Relaxed structures: Cd3HgSTe3

Biaxial strain was applied to Cd3HgSTe3 in the (100) plane. Positive strain is tensile. Indices refer to the conventional cell of the ordered crystal (Pm). The atoms and the rest of the lattice relaxed, so that the only stress is the imposed one.

Cd3HgSTe3 (Pm), relaxed in r2SCAN (VASP):
{"group": "Pm", "cell": {"a": 7.408, "b": 4.538, "c": 7.812, "beta": 90.24}, "sites": [["Cd", "1a", 0.0121, 0, 0.3368], ["Cd", "1b", 0.5148, 0.5, 0.1427], ["Cd", "1b", 0.9641, 0.5, 0.8357], ["Hg", "1a", 0.5049, 0, 0.6799], ["S", "1b", 0.62, 0.5, 0.8301], ["Te", "1a", 0.122, 0, 0.68], ["Te", "1a", 0.6299, 0, 0.3344], ["Te", "1b", 0.1322, 0.5, 0.1605]]}

Cd3HgSTe3 (Pm), relaxed in RPBE (SIESTA):
{"group": "Pm", "cell": {"a": 7.492, "b": 4.61, "c": 7.964, "beta": 90.1}, "sites": [["Cd", "1a", 0.0107, 0, 0.3361], ["Cd", "1b", 0.5173, 0.5, 0.1412], ["Cd", "1b", 0.9638, 0.5, 0.8348], ["Hg", "1a", 0.5084, 0, 0.6845], ["S", "1b", 0.619, 0.5, 0.8292], ["Te", "1a", 0.1231, 0, 0.6785], ["Te", "1a", 0.6265, 0, 0.3363], ["Te", "1b", 0.1311, 0.5, 0.1593]]}

Cd3HgSTe3 (Pm), -0.5% biaxial strain in the (100) plane, relaxed in PBEsol (GPAW):
{"group": "Pm", "cell": {"a": 7.35, "b": 4.444, "c": 7.69, "beta": 90.16}, "sites": [["Cd", "1a", 0.0098, 0, 0.337], ["Cd", "1b", 0.5134, 0.5, 0.1428], ["Cd", "1b", 0.9633, 0.5, 0.8353], ["Hg", "1a", 0.5061, 0, 0.682], ["S", "1b", 0.6209, 0.5, 0.8305], ["Te", "1a", 0.1228, 0, 0.6792], ["Te", "1a", 0.6304, 0, 0.3342], ["Te", "1b", 0.133, 0.5, 0.1591]]}

Cd3HgSTe3 (Pm), -0.5% biaxial strain in the (100) plane, relaxed in RPBE (SIESTA):
{"group": "Pm", "cell": {"a": 7.52, "b": 4.587, "c": 7.925, "beta": 90.09}, "sites": [["Cd", "1a", 0.0103, 0, 0.3362], ["Cd", "1b", 0.5163, 0.5, 0.1414], ["Cd", "1b", 0.9627, 0.5, 0.8346], ["Hg", "1a", 0.5078, 0, 0.6844], ["S", "1b", 0.6195, 0.5, 0.8292], ["Te", "1a", 0.124, 0, 0.6788], ["Te", "1a", 0.6276, 0, 0.3364], ["Te", "1b", 0.1319, 0.5, 0.159]]}

Cd3HgSTe3 (Pm), +0.5% biaxial strain in the (100) plane, relaxed in PBEsol (GPAW):
{"group": "Pm", "cell": {"a": 7.291, "b": 4.488, "c": 7.768, "beta": 90.17}, "sites": [["Cd", "1a", 0.011, 0, 0.3365], ["Cd", "1b", 0.5156, 0.5, 0.1427], ["Cd", "1b", 0.9658, 0.5, 0.8354], ["Hg", "1a", 0.5078, 0, 0.6824], ["S", "1b", 0.6198, 0.5, 0.8309], ["Te", "1a", 0.1208, 0, 0.6783], ["Te", "1a", 0.628, 0, 0.3342], ["Te", "1b", 0.1312, 0.5, 0.1597]]}

Cd3HgSTe3 (Pm), +0.5% biaxial strain in the (100) plane, relaxed in RPBE (SIESTA):
{"group": "Pm", "cell": {"a": 7.463, "b": 4.633, "c": 8.005, "beta": 90.12}, "sites": [["Cd", "1a", 0.0111, 0, 0.3359], ["Cd", "1b", 0.5183, 0.5, 0.141], ["Cd", "1b", 0.9649, 0.5, 0.8351], ["Hg", "1a", 0.5091, 0, 0.6846], ["S", "1b", 0.6186, 0.5, 0.8294], ["Te", "1a", 0.1222, 0, 0.6783], ["Te", "1a", 0.6254, 0, 0.3361], ["Te", "1b", 0.1303, 0.5, 0.1597]]}

Cd3HgSTe3 (Pm), +1% biaxial strain in the (100) plane, relaxed in PBEsol (GPAW):
{"group": "Pm", "cell": {"a": 7.262, "b": 4.511, "c": 7.806, "beta": 90.17}, "sites": [["Cd", "1a", 0.0116, 0, 0.3363], ["Cd", "1b", 0.5166, 0.5, 0.1426], ["Cd", "1b", 0.967, 0.5, 0.8354], ["Hg", "1a", 0.5086, 0, 0.6825], ["S", "1b", 0.6193, 0.5, 0.8312], ["Te", "1a", 0.1198, 0, 0.6778], ["Te", "1a", 0.6268, 0, 0.3342], ["Te", "1b", 0.1303, 0.5, 0.1599]]}

Cd3HgSTe3 (Pm), +1% biaxial strain in the (100) plane, relaxed in r2SCAN (VASP):
{"group": "Pm", "cell": {"a": 7.351, "b": 4.581, "c": 7.891, "beta": 90.23}, "sites": [["Cd", "1a", 0.0131, 0, 0.336], ["Cd", "1b", 0.517, 0.5, 0.1427], ["Cd", "1b", 0.9665, 0.5, 0.8357], ["Hg", "1a", 0.5061, 0, 0.6805], ["S", "1b", 0.6191, 0.5, 0.8308], ["Te", "1a", 0.12, 0, 0.6788], ["Te", "1a", 0.6276, 0, 0.3347], ["Te", "1b", 0.1306, 0.5, 0.1607]]}

Cd3HgSTe3 (Pm), +1% biaxial strain in the (100) plane, relaxed in RPBE (SIESTA):
{"group": "Pm", "cell": {"a": 7.431, "b": 4.656, "c": 8.045, "beta": 90.15}, "sites": [["Cd", "1a", 0.0116, 0, 0.3359], ["Cd", "1b", 0.5192, 0.5, 0.1407], ["Cd", "1b", 0.966, 0.5, 0.8352], ["Hg", "1a", 0.5099, 0, 0.6844], ["S", "1b", 0.6181, 0.5, 0.8295], ["Te", "1a", 0.1214, 0, 0.678], ["Te", "1a", 0.6242, 0, 0.3361], ["Te", "1b", 0.1294, 0.5, 0.1602]]}

Cd3HgSTe3 (Pm), +1% biaxial strain in the (100) plane, other dimensions held, relaxed in PBEsol (GPAW):
{"group": "Pm", "cell": {"a": 7.319, "b": 4.511, "c": 7.806, "beta": 90.18}, "sites": [["Cd", "1a", 0.0108, 0, 0.3363], ["Cd", "1b", 0.5155, 0.5, 0.1427], ["Cd", "1b", 0.9663, 0.5, 0.8355], ["Hg", "1a", 0.5077, 0, 0.6822], ["S", "1b", 0.6202, 0.5, 0.8314], ["Te", "1a", 0.1206, 0, 0.6779], ["Te", "1a", 0.6278, 0, 0.3341], ["Te", "1b", 0.131, 0.5, 0.1599]]}

Cd3HgSTe3 (Pm), +1% biaxial strain in the (100) plane, other dimensions held, relaxed in RPBE (SIESTA):
{"group": "Pm", "cell": {"a": 7.491, "b": 4.656, "c": 8.045, "beta": 90.1}, "sites": [["Cd", "1a", 0.011, 0, 0.3357], ["Cd", "1b", 0.5182, 0.5, 0.141], ["Cd", "1b", 0.9653, 0.5, 0.8351], ["Hg", "1a", 0.509, 0, 0.6845], ["S", "1b", 0.619, 0.5, 0.8298], ["Te", "1a", 0.1221, 0, 0.6778], ["Te", "1a", 0.6255, 0, 0.3363], ["Te", "1b", 0.13, 0.5, 0.1598]]}
